Relaxed structures: Bi2S3

The amount of P in a sheet of Bi2S3 was varied, by putting it in place of one S atom (3-fold site) in cells of 35, 20 and 10 atoms. In each cell the atoms and the in-plane lattice relaxed.

P substituting for S (3-fold site) in a sheet of Bi2S3, 4.76% P, spin-polarized, relaxed in PBEsol (GPAW):
35
Lattice="7.9603 6.8938 0 -9.9504 3.4469 0 0 0 19.6871" pbc="T T F"
P -7.96 4.596 6.423
S -1.987 1.144 6.551
S -3.983 4.608 6.551
S -0.009 4.587 6.551
S 3.974 4.596 6.551
S -1.978 8.039 6.551
S 1.993 8.048 6.551
Bi 0.047 2.267 7.926
Bi -6.02 5.719 7.926
Bi 0.003 9.248 7.926
Bi -3.976 2.304 8.014
Bi -1.99 5.745 8.018
Bi 1.982 5.746 8.014
Bi 5.973 5.738 8.014
S 3.98 6.894 9.835
S -5.953 3.441 9.855
S -2.02 3.462 9.875
S 1.987 3.465 9.855
S -3.952 6.912 9.875
S 0.002 6.86 9.875
S 7.946 6.882 9.855
Bi -1.98 1.148 11.704
Bi -7.96 4.596 11.689
Bi -3.973 4.592 11.693
Bi 0 4.604 11.693
Bi 3.974 4.588 11.704
Bi -1.997 8.039 11.693
Bi 1.986 8.052 11.704
S 0.009 2.275 13.148
S -5.995 5.749 13.148
S 0.016 9.211 13.148
S -3.979 2.303 13.15
S -1.99 5.745 13.154
S 1.985 5.744 13.15
S 5.973 5.741 13.15

P substituting for S (3-fold site) in a sheet of Bi2S3, 8.33% P, spin-polarized, relaxed in PBEsol (GPAW):
20
Lattice="7.9451 0 0 -3.9726 6.8807 0 0 0 19.6871" pbc="T T F"
P 1.986 1.147 6.452
S 5.959 1.147 6.545
S 0 4.587 6.545
S 3.973 4.587 6.545
Bi 0.029 2.277 7.951
Bi 3.944 2.277 7.951
Bi 1.986 5.734 8.03
Bi -1.986 5.767 7.951
S 1.986 3.446 9.84
S 0.004 6.878 9.84
S 3.968 6.878 9.84
S -1.986 3.44 9.908
Bi 1.986 1.147 11.713
Bi 5.959 1.15 11.703
Bi -0.003 4.586 11.703
Bi 3.975 4.586 11.703
S 0.014 2.285 13.164
S 3.958 2.285 13.164
S 1.986 5.734 13.16
S -1.986 5.75 13.164

P substituting for S (3-fold site) in a sheet of Bi2S3, 16.7% P, relaxed in PBEsol (GPAW):
10
Lattice="-5.9558 3.4386 0 -1.9706 -3.4132 0 0 0 19.6871" pbc="T T F"
S -1.983 1.145 6.543
P -5.954 1.162 6.455
Bi -4.005 2.312 7.883
Bi -1.952 -1.149 8.004
S -3.99 0.028 9.89
S -5.943 3.431 9.853
Bi -1.986 1.146 11.713
Bi -5.937 1.152 11.722
S -1.97 -1.138 13.181
S -3.964 2.288 13.194
